Relaxed structures: La2Sn2O7

Biaxial strain was applied to La2Sn2O7 in the (001) plane. Positive strain is tensile. Indices refer to the conventional cell of the ordered crystal (Fd-3m). The atoms and the rest of the lattice relaxed, so that the only stress is the imposed one.

La2Sn2O7 (Fd-3m), -1.5% biaxial strain in the (001) plane, relaxed in PBEsol (VASP):
{"group": "I4_1/amd", "origin": 2, "cell": {"a": 7.452, "c": 10.843}, "sites": [["La", "8d", 0, 0, 0.5], ["O", "4b", 0, 0.25, 0.375], ["O", "8e", 0, 0.25, 0.0821], ["O", "16g", 0.2075, 0.0425, 0.875], ["Sn", "8c", 0, 0, 0]]}

La2Sn2O7 (Fd-3m), -3% biaxial strain in the (001) plane, relaxed in PBEsol (VASP):
{"group": "I4_1/amd", "origin": 2, "cell": {"a": 7.339, "c": 10.992}, "sites": [["La", "8d", 0, 0, 0.5], ["O", "4b", 0, 0.25, 0.375], ["O", "8e", 0, 0.25, 0.0821], ["O", "16g", 0.2077, 0.0423, 0.875], ["Sn", "8c", 0, 0, 0]]}

La2Sn2O7 (Fd-3m), -4.5% biaxial strain in the (001) plane, relaxed in PBEsol (VASP):
{"group": "I4_1/amd", "origin": 2, "cell": {"a": 7.225, "c": 11.145}, "sites": [["La", "8d", 0, 0, 0.5], ["O", "4b", 0, 0.25, 0.375], ["O", "8e", 0, 0.25, 0.0822], ["O", "16g", 0.2078, 0.0422, 0.875], ["Sn", "8c", 0, 0, 0]]}

La2Sn2O7 (Fd-3m), -4.5% biaxial strain in the (001) plane, other dimensions held, relaxed in PBEsol (VASP):
{"group": "I4_1/amd", "origin": 2, "cell": {"a": 7.225, "c": 10.699}, "sites": [["La", "8d", 0, 0, 0.5], ["O", "4b", 0, 0.25, 0.375], ["O", "8e", 0, 0.25, 0.0836], ["O", "16g", 0.2082, 0.0418, 0.875], ["Sn", "8c", 0, 0, 0]]}
